Monoclinic Au2Al2SeS3 from first principles

This crystal was derived from AuAlS2 (Pccm) by replacing 25% of the S by Se in an ordered pattern.

Method
HSE06+D3: hybrid DFT (VASP), gave the structure
r2SCAN+D3(BJ): meta-GGA DFT (our DFT code), relaxed for itself
r2SCAN+rVV10+SOC: meta-GGA DFT (our DFT code), relaxed for itself

Computing times, on virtual CPUs of a shared AMD EPYC server
Method | k-points | One run
HSE06+D3 (VASP) | 3×2×2 | not given
r2SCAN+D3(BJ) (our DFT code) | 6×4×4 | 53 s on 1 CPU
r2SCAN+rVV10+SOC (our DFT code) | 6×4×4 | 65 s on 2 CPUs
DD-RSH-CAM (VASP) | 3×2×2 | not given
One run is the wall time to compute the 8-atom cell from scratch, at fixed geometry with those k-points, plus any analysis of its bands, orbitals and charges, which differs between methods. One run of DD-RSH-CAM (VASP) leaves out the run for its permittivity. Semilocal runs correct the energies, forces and stresses of HSE06+D3 (VASP) for a coarse k-mesh, and a single run's time leaves them out.

The formation energy's elemental references include the S8 molecule. HSE06+D3 (VASP): In tests on layered crystals, this functional mostly had a layer's own lattice within 1%, but put the layers 2 to 3% too far apart. The HSE06+D3 k-mesh is coarse, which can put its gap about 0.1 eV off.

Structure
data_Au2Al2SeS3
_symmetry_space_group_name_H-M 'Pm'
_symmetry_Int_Tables_number 6
_cell_length_a 4.796
_cell_length_b 6.067
_cell_length_c 6.484
_cell_angle_alpha 90
_cell_angle_beta 91.56
_cell_angle_gamma 90
loop_
_atom_site_label
_atom_site_fract_x
_atom_site_fract_y
_atom_site_fract_z
Al1 0.9978 0.2523 0.4968
Se1 0.2784 0 0.7017
S1 0.7458 0 0.3103
S2 0.2396 0.5 0.3076
S3 0.7497 0.5 0.6816
Au1 0.999 0 0.0093
Au2 0.9918 0.5 0.9959

Stability
At 0 K, HSE06+D3 finds no imaginary vibration at the zone centre.

Properties
Property | Method and value
Band gap (eV) | HSE06+D3 gives 2.40, r2SCAN+D3(BJ) gives 1.72, r2SCAN+rVV10+SOC gives 1.48
Formation energy (eV/atom) | r2SCAN+D3(BJ) gives −0.794, r2SCAN+rVV10+SOC gives −0.774
Volume per atom (Å³) | HSE06+D3 gives 23.57, r2SCAN+D3(BJ) gives 22.90, r2SCAN+rVV10+SOC gives 22.88
Harmonic-mean electron mass (m_e) | r2SCAN+D3(BJ) gives 0.402, r2SCAN+rVV10+SOC gives 0.355

In HSE06+D3 the gap is indirect; the conduction edge is mainly Au p and Al s. The hybrid DD-RSH-CAM in the program VASP disagrees on the band gap, giving 3.10 eV.